Relaxed structures: AuAg4Sn

In AuAg4Sn, a fraction x of the Sn atoms was replaced by In. Every composition used one cell of 12 atoms with 2 of these sites, and the atoms and the lattice relaxed.

AuAg4Sn (Pm), relaxed in PBEsol (our DFT code):
{"group": "Pm", "cell": {"a": 3.029, "b": 4.715, "c": 7.624, "beta": 101.32}, "sites": [["Ag", "1a", 0, 0, 0.0006], ["Ag", "1a", 0.3274, 0, 0.6565], ["Ag", "1b", 0.1168, 0.5, 0.2318], ["Ag", "1b", 0.776, 0.5, 0.5522], ["Au", "1a", 0.6654, 0, 0.3309], ["Sn", "1b", 0.4455, 0.5, 0.8904]]}

AuAg4Sn (Pm), relaxed in N12 (VASP):
{"group": "Pm", "cell": {"a": 3.051, "b": 4.748, "c": 7.678, "beta": 101.24}, "sites": [["Ag", "1a", 0.3267, 0, 0.656], ["Ag", "1a", 0.9995, 0, 0.9998], ["Ag", "1b", 0.1177, 0.5, 0.2322], ["Ag", "1b", 0.7763, 0.5, 0.5529], ["Au", "1a", 0.6655, 0, 0.331], ["Sn", "1b", 0.4455, 0.5, 0.8905]]}

AuAg4Sn (Pm), relaxed in r2SCAN (our DFT code):
{"group": "Pm", "cell": {"a": 3.071, "b": 4.761, "c": 7.722, "beta": 101.12}, "sites": [["Ag", "1a", 0.3258, 0, 0.6554], ["Ag", "1a", 0.9998, 0, 0.001], ["Ag", "1b", 0.1188, 0.5, 0.2327], ["Ag", "1b", 0.7751, 0.5, 0.5515], ["Au", "1a", 0.6659, 0, 0.3317], ["Sn", "1b", 0.4457, 0.5, 0.8901]]}

AuAg4Sn (Pm), relaxed in HSE06 (our DFT code):
{"group": "Pm", "cell": {"a": 3.086, "b": 4.787, "c": 7.745, "beta": 101.1}, "sites": [["Ag", "1a", 0.3255, 0, 0.655], ["Ag", "1a", 0.9988, 0, 0.9996], ["Ag", "1b", 0.1189, 0.5, 0.2324], ["Ag", "1b", 0.7759, 0.5, 0.5528], ["Au", "1a", 0.6655, 0, 0.3313], ["Sn", "1b", 0.4466, 0.5, 0.8913]]}

AuAg4Sn (Pm), relaxed in optB88-vdW (SIESTA):
{"group": "Pm", "cell": {"a": 3.105, "b": 4.834, "c": 7.809, "beta": 101.45}, "sites": [["Ag", "1a", 0.0008, 0, 0.0011], ["Ag", "1a", 0.3265, 0, 0.6537], ["Ag", "1b", 0.1177, 0.5, 0.2352], ["Ag", "1b", 0.7755, 0.5, 0.5512], ["Au", "1a", 0.6647, 0, 0.3295], ["Sn", "1b", 0.4461, 0.5, 0.8917]]}

Au2Ag8InSn (Cm), relaxed in N12 (VASP) (doubtful: the k-mesh, or the interpolation on it, may be too coarse):
{"group": "Cm", "cell": {"a": 6.11, "b": 9.517, "c": 7.596, "beta": 101.43}, "sites": [["Ag", "2a", 0.1905, 0.5, 0.768], ["Ag", "2a", 0.1921, 0, 0.7677], ["Ag", "2a", 0.3604, 0.5, 0.4441], ["Ag", "2a", 0.3613, 0, 0.4438], ["Ag", "4b", 0.0865, 0.2508, 0.3437], ["Ag", "4b", 0.2513, 0.2499, 0.0037], ["Au", "4b", 0.4178, 0.25, 0.6709], ["In", "2a", 0.0267, 0.5, 0.1079], ["Sn", "2a", 0.0264, 0, 0.107]]}

Au2Ag8InSn (Cm), relaxed in r2SCAN (our DFT code) (doubtful: the k-mesh, or the interpolation on it, may be too coarse):
{"group": "Cm", "cell": {"a": 6.142, "b": 9.553, "c": 7.624, "beta": 101.41}, "sites": [["Ag", "2a", 0.1896, 0.5, 0.7678], ["Ag", "2a", 0.1925, 0, 0.7675], ["Ag", "2a", 0.3605, 0.5, 0.4449], ["Ag", "2a", 0.3614, 0, 0.4443], ["Ag", "4b", 0.0866, 0.2514, 0.344], ["Ag", "4b", 0.2514, 0.2499, 0.0035], ["Au", "4b", 0.4176, 0.2499, 0.6703], ["In", "2a", 0.0269, 0.5, 0.1079], ["Sn", "2a", 0.0266, 0, 0.1072]]}

Au2Ag8InSn (Cm), relaxed in HSE06 (our DFT code) (doubtful: the k-mesh, or the interpolation on it, may be too coarse):
{"group": "Cm", "cell": {"a": 6.175, "b": 9.604, "c": 7.65, "beta": 101.41}, "sites": [["Ag", "2a", 0.1901, 0.5, 0.7676], ["Ag", "2a", 0.1918, 0, 0.7672], ["Ag", "2a", 0.36, 0.5, 0.4432], ["Ag", "2a", 0.3611, 0, 0.4429], ["Ag", "4b", 0.0869, 0.251, 0.3448], ["Ag", "4b", 0.2517, 0.2499, 0.0047], ["Au", "4b", 0.4179, 0.2498, 0.6711], ["In", "2a", 0.0264, 0.5, 0.1068], ["Sn", "2a", 0.0262, 0, 0.1061]]}

Au2Ag8InSn (Cm), relaxed in optB88-vdW (SIESTA) (doubtful: the k-mesh, or the interpolation on it, may be too coarse):
{"group": "Cm", "cell": {"a": 6.214, "b": 9.672, "c": 7.719, "beta": 101.46}, "sites": [["Ag", "2a", 0.189, 0.5, 0.7656], ["Ag", "2a", 0.1925, 0, 0.7654], ["Ag", "2a", 0.3608, 0.5, 0.4456], ["Ag", "2a", 0.3613, 0, 0.4447], ["Ag", "4b", 0.0868, 0.2517, 0.3452], ["Ag", "4b", 0.2511, 0.2499, 0.0032], ["Au", "4b", 0.4182, 0.2502, 0.6722], ["In", "2a", 0.0267, 0.5, 0.1067], ["Sn", "2a", 0.0264, 0, 0.1061]]}

AuAg4In (Pm), relaxed in PBEsol (our DFT code):
{"group": "Pm", "cell": {"a": 2.947, "b": 4.747, "c": 7.626, "beta": 101.04}, "sites": [["Ag", "1a", 0.3296, 0, 0.66], ["Ag", "1a", 0.9999, 0, 0.0005], ["Ag", "1b", 0.1144, 0.5, 0.2279], ["Ag", "1b", 0.777, 0.5, 0.5538], ["Au", "1a", 0.6658, 0, 0.3316], ["In", "1b", 0.4445, 0.5, 0.8886]]}

AuAg4In (Pm), relaxed in optB88-vdW (SIESTA):
{"group": "Pm", "cell": {"a": 3.011, "b": 4.859, "c": 7.83, "beta": 100.99}, "sites": [["Ag", "1a", 0.0003, 0, 0.0022], ["Ag", "1a", 0.3296, 0, 0.6602], ["Ag", "1b", 0.1151, 0.5, 0.2285], ["Ag", "1b", 0.7762, 0.5, 0.5515], ["Au", "1a", 0.666, 0, 0.332], ["In", "1b", 0.4441, 0.5, 0.888]]}
